Relaxed structures: KCl

In KCl, every K atom was replaced by Na, Rb or Cs. Each began in the structure of KCl, and the atoms and the lattice relaxed within its symmetry.

KCl (Fm-3m), relaxed in RPBE (ABINIT):
{"group": "Fm-3m", "cell": {"a": 6.577}, "sites": [["Cl", "4b", 0, 0, 0.5], ["K", "4a", 0, 0, 0]]}

NaCl (Fm-3m), relaxed in PBE (VASP):
{"group": "Fm-3m", "cell": {"a": 5.685}, "sites": [["Cl", "4b", 0, 0, 0.5], ["Na", "4a", 0, 0, 0]]}

NaCl (Fm-3m), relaxed in RPBE (ABINIT):
{"group": "Fm-3m", "cell": {"a": 5.839}, "sites": [["Cl", "4b", 0, 0, 0.5], ["Na", "4a", 0, 0, 0]]}

RbCl (Fm-3m), relaxed in PBE (VASP):
{"group": "Fm-3m", "cell": {"a": 6.696}, "sites": [["Cl", "4b", 0, 0, 0.5], ["Rb", "4a", 0, 0, 0]]}

RbCl (Fm-3m), relaxed in RPBE (ABINIT):
{"group": "Fm-3m", "cell": {"a": 6.91}, "sites": [["Cl", "4b", 0, 0, 0.5], ["Rb", "4a", 0, 0, 0]]}

CsCl (Fm-3m), relaxed in PBE (VASP):
{"group": "Fm-3m", "cell": {"a": 7.076}, "sites": [["Cl", "4b", 0, 0, 0.5], ["Cs", "4a", 0, 0, 0]]}

CsCl (Fm-3m), relaxed in RPBE (ABINIT):
{"group": "Fm-3m", "cell": {"a": 7.307}, "sites": [["Cl", "4b", 0, 0, 0.5], ["Cs", "4a", 0, 0, 0]]}

RbCl (Fm-3m), held on the lattice of KCl, relaxed in PBE (VASP):
{"group": "Fm-3m", "cell": {"a": 6.382}, "sites": [["Cl", "4b", 0, 0, 0.5], ["Rb", "4a", 0, 0, 0]]}

RbCl (Fm-3m), held on the lattice of KCl, relaxed in RPBE (ABINIT):
{"group": "Fm-3m", "cell": {"a": 6.577}, "sites": [["Cl", "4b", 0, 0, 0.5], ["Rb", "4a", 0, 0, 0]]}

RbCl (Fm-3m), held on the lattice of KCl, relaxed in r2SCAN (GPAW):
{"group": "Fm-3m", "cell": {"a": 6.26}, "sites": [["Cl", "4b", 0, 0, 0.5], ["Rb", "4a", 0, 0, 0]]}
